Tetragonal BeAl2SiP4 from first principles

This crystal was modelled from BeAl2SiN4 (I-42m) by replacing N by P.

Structure relaxed by r2SCAN in our DFT code. Also run on that structure: the hybrid HSE06 (VASP) and RPA@r2SCAN (VASP). Relaxed separately: PBEsol (our DFT code).

Computing times, on virtual CPUs of a shared AMD EPYC server
Method | k-points | One run
r2SCAN (our DFT code) | 7×7×7 | 36 s on 1 CPU
PBEsol (our DFT code) | 7×7×7 | 26 s on 1 CPU
HISS (our DFT code) | 4×4×4 | 42 s on 1 CPU
HSE06 (VASP) | 4×4×4 | not given
RPA@r2SCAN (VASP) | n/a | not given
One run is the wall time to compute the 8-atom cell from scratch, at fixed geometry with those k-points, plus any analysis of its bands, orbitals and charges, which differs between methods. The RPA's time for a cell covers about twenty starts of its program, on the primitive cell and several k-meshes, which count as one run.

The formation energy's elemental references include orthorhombic P. The RPA's numerical error is about 5 meV per atom in a crystal with a clear gap and 15 in one without, or at times three times that, so it doesn't resolve smaller differences.

data_BeAl2SiP4
_symmetry_space_group_name_H-M 'I-42m'
_symmetry_Int_Tables_number 121
_cell_length_a 5.295
_cell_length_b 5.295
_cell_length_c 10.64
_cell_angle_alpha 90
_cell_angle_beta 90
_cell_angle_gamma 90
loop_
_atom_site_label
_atom_site_fract_x
_atom_site_fract_y
_atom_site_fract_z
Be1 0 0 0
P1 0.246 0.246 0.1164
Al1 0 0.5 0.25
Si1 0 0 0.5

Be has 4 P at 2.22 Å; Al has 4 P at 2.35 Å; Si has 4 P at 2.27 Å.

At 0 K, r2SCAN finds no imaginary vibration at the zone centre.

Property | Method and value
Band gap (eV) | r2SCAN gives 1.63, HSE06 gives 2.03, PBEsol gives 1.17
Formation energy (eV/atom) | r2SCAN gives −0.571, PBEsol gives −0.454, RPA@r2SCAN gives −0.621
Volume per atom (Å³) | r2SCAN gives 18.64, PBEsol gives 18.47
Mean static permittivity | r2SCAN gives 9.8
Bulk modulus (GPa) | PBEsol gives 91
Harmonic-mean electron mass (m_e) | r2SCAN gives 0.341, PBEsol gives 0.353
Harmonic-mean hole mass (m_e) | r2SCAN gives 0.35, PBEsol gives 0.33

In r2SCAN the gap is direct; the valence edge is mainly P p; the conduction edge is mainly Si p, Al p and P s. The cohesive energies that follow leave out zero-point motion and spin-orbit coupling. Auxiliary-field quantum Monte Carlo (AFQMC, in our DFT code with VASP) gives a cohesive energy of 4.27 ± 0.05 eV/atom at the r2SCAN geometry, while PBEsol gives 4.47, r2SCAN gives 4.23, Hartree-Fock gives 2.61 and the RPA on Hartree-Fock's orbitals gives 3.93.